Crystal record: NbZn2Ag (P4/mmm)

This crystal was derived from NbAu2Ag (P4/mmm) by replacing Au by Zn.

We optimised the atoms and lattice with plane-wave r2SCAN, keeping the symmetry. For comparison we relaxed it with the hybrid HSE06.

Computing times, on virtual CPUs of a shared AMD EPYC server
Method | k-points | One run
r2SCAN | 13×13×5 | 30 s on 1 CPU
r2SCAN+SOC | 13×13×5 | 51 s on 1 CPU
HSE06 | 11×11×4 | 30 s on 4 CPUs
One run is the wall time to compute the 4-atom cell from scratch, at fixed geometry with those k-points, plus any analysis of its bands, orbitals and charges, which differs between methods.

The plasma energy is the unscreened one, from the bands' slopes on the Fermi surface, which was sampled on a fine grid of its own, and not on the k-mesh. It is not the plasmon's energy, which is shifted by transitions between bands. Among metals that have been measured, Drude fits to optical data mostly come within 10% of such values for simple and noble metals. They are up to about 40% lower for transition metals and their compounds, and lower still for strongly correlated ones. The mean over directions is a root mean square. The resistivity is only the part that phonons cause in a perfect, ordered crystal, by the Boltzmann equation with harmonic phonons and no thermal expansion. In tests, half of 74 compounds measured 1.1 to 2 times r2SCAN's value, or 1.2 to 2.1 times PBEsol's, in part from their defects. A quarter measured more, carbides often several times as much, and a few about a third less than was computed. The mean over directions is the inverse of the mean conductivity, and is near a polycrystal's value. HSE06 tends to make a metal's bands too wide and its moments too large, so a GGA is often nearer to measurement.

{"space_group": "P4/mmm (No. 123)", "abc_angstrom": [2.852, 2.852, 7.719], "angles": [90, 90, 90], "sites": [["Nb", "1a", 0, 0, 0], ["Ag", "1b", 0, 0, 0.5], ["Zn", "2h", 0.5, 0.5, 0.2561]]}

Formation energy (eV/atom): r2SCAN gives −0.085, HSE06 gives −0.089
Volume per atom (Å³): r2SCAN gives 15.69, HSE06 gives 16.00
Resistivity from phonons at 300 K (mean over directions), in μΩ cm: r2SCAN gives 12.8
Drude plasma energy (mean over directions), in eV: r2SCAN gives 5.49

It has no band gap in r2SCAN. It has none in HSE06 either.

At 0 K, r2SCAN finds no imaginary vibration in a supercell of 200 atoms.